Relaxed structures: LaNi2Al3

One point defect at a time was put into LaNi2Al3: Al vacancy; Ni-on-Al antisite; La vacancy. The perfect cell has 36 atoms. Its lattice was held, and the atoms relaxed.

LaNi2Al3 (P6/mmm), relaxed in PBEsol:
{"group": "P6/mmm", "cell": {"a": 5.349, "c": 4.001}, "sites": [["Al", "3g", 0, 0.5, 0.5], ["La", "1a", 0, 0, 0], ["Ni", "2c", "1/3", "2/3", 0]]}

A neutral Al vacancy in LaNi2Al3 (P6/mmm), 36-atom cell, relaxed in r2SCAN:
{"group": "C2/m", "cell": {"a": 16.135, "b": 9.316, "c": 9.692, "beta": 123.71}, "sites": [["Al", "2c", 0, 0, 0.5], ["Al", "4e", 0.25, 0.25, 0], ["Al", "4f", 0.25, 0.25, 0.5], ["Al", "4i", 0.1641, 0.5, 0.4953], ["Al", "4i", 0.1682, 0, 0.9999], ["Al", "8j", 0.0825, 0.2495, 0.0015], ["Al", "8j", 0.0843, 0.2503, 0.5049], ["La", "4i", 0.0815, 0.5, 0.7503], ["La", "4i", 0.0847, 0, 0.2548], ["La", "4i", 0.2481, 0.5, 0.2488], ["Ni", "8j", 0.0807, 0.1681, 0.7513], ["Ni", "8j", 0.0831, 0.3171, 0.2517], ["Ni", "8j", 0.2481, 0.1655, 0.2505]]}

A neutral Al vacancy in LaNi2Al3 (P6/mmm), 36-atom cell, relaxed in PBEsol:
{"group": "C2/m", "cell": {"a": 16.048, "b": 9.265, "c": 9.625, "beta": 123.76}, "sites": [["Al", "2b", 0, 0.5, 0], ["Al", "4e", 0.25, 0.25, 0], ["Al", "4f", 0.25, 0.25, 0.5], ["Al", "4i", 0.1642, 0, 0.9951], ["Al", "4i", 0.1673, 0.5, 0.4993], ["Al", "8j", 0.0826, 0.2465, 0.502], ["Al", "8j", 0.0846, 0.2499, 0.0054], ["La", "4i", 0.0817, 0, 0.2496], ["La", "4i", 0.0843, 0.5, 0.7541], ["La", "4i", 0.2491, 0, 0.75], ["Ni", "8j", 0.0802, 0.3313, 0.2517], ["Ni", "8j", 0.0829, 0.1798, 0.7521], ["Ni", "8j", 0.2476, 0.3355, 0.75]]}

A neutral Ni-on-Al antisite in LaNi2Al3 (P6/mmm), 36-atom cell, relaxed in r2SCAN:
{"group": "C2/m", "cell": {"a": 16.135, "b": 9.316, "c": 9.692, "beta": 123.71}, "sites": [["Al", "2c", 0, 0, 0.5], ["Al", "4e", 0.25, 0.25, 0], ["Al", "4f", 0.25, 0.25, 0.5], ["Al", "4i", 0.1661, 0, 0.0008], ["Al", "4i", 0.1675, 0.5, 0.5035], ["Al", "8j", 0.0816, 0.2601, 0.9994], ["Al", "8j", 0.0835, 0.25, 0.5004], ["La", "4i", 0.0817, 0.5, 0.7501], ["La", "4i", 0.0829, 0, 0.2499], ["La", "4i", 0.2482, 0.5, 0.2489], ["Ni", "2b", 0, 0.5, 0], ["Ni", "8j", 0.0834, 0.1662, 0.751], ["Ni", "8j", 0.0843, 0.3346, 0.2517], ["Ni", "8j", 0.2488, 0.1683, 0.2487]]}

A neutral Ni-on-Al antisite in LaNi2Al3 (P6/mmm), 36-atom cell, relaxed in PBEsol:
{"group": "C2/m", "cell": {"a": 16.048, "b": 9.265, "c": 9.625, "beta": 123.76}, "sites": [["Al", "2b", 0, 0.5, 0], ["Al", "4e", 0.25, 0.25, 0], ["Al", "4f", 0.25, 0.25, 0.5], ["Al", "4i", 0.1658, 0.5, 0.5009], ["Al", "4i", 0.1677, 0, 0.004], ["Al", "8j", 0.0817, 0.2382, 0.4992], ["Al", "8j", 0.0835, 0.25, 0.0004], ["La", "4i", 0.0818, 0, 0.2499], ["La", "4i", 0.0828, 0.5, 0.7497], ["La", "4i", 0.2485, 0, 0.7491], ["Ni", "2c", 0, 0, 0.5], ["Ni", "8j", 0.0832, 0.3338, 0.2512], ["Ni", "8j", 0.0845, 0.1642, 0.7522], ["Ni", "8j", 0.2484, 0.3315, 0.7484]]}

A neutral La vacancy in LaNi2Al3 (P6/mmm), 36-atom cell, relaxed in r2SCAN:
{"group": "R-3m", "cell": {"a": 9.316, "c": 24.187}, "sites": [["Al", "18h", 0.0001, 0.5001, 0.4152], ["Al", "18h", 0.0004, 0.5002, 0.0804], ["Al", "18h", 0.0017, 0.5008, 0.25], ["La", "3b", 0, 0, 0.5], ["La", "6c", 0, 0, 0.1669], ["La", "6c", 0, 0, 0.3342], ["Ni", "18f", 0, 0.3127, 0], ["Ni", "18g", 0, 0.3417, 0.5]]}

A neutral La vacancy in LaNi2Al3 (P6/mmm), 36-atom cell, relaxed in PBEsol:
{"group": "R-3m", "cell": {"a": 9.265, "c": 24.005}, "sites": [["Al", "18h", 0, 0.5, 0.4154], ["Al", "18h", 0.0002, 0.5001, 0.08], ["Al", "18h", 0.0014, 0.5007, 0.2499], ["La", "3b", 0, 0, 0.5], ["La", "6c", 0, 0, 0.1673], ["La", "6c", 0, 0, 0.3341], ["Ni", "18f", 0, 0.3134, 0], ["Ni", "18g", 0, 0.3401, 0.5]]}
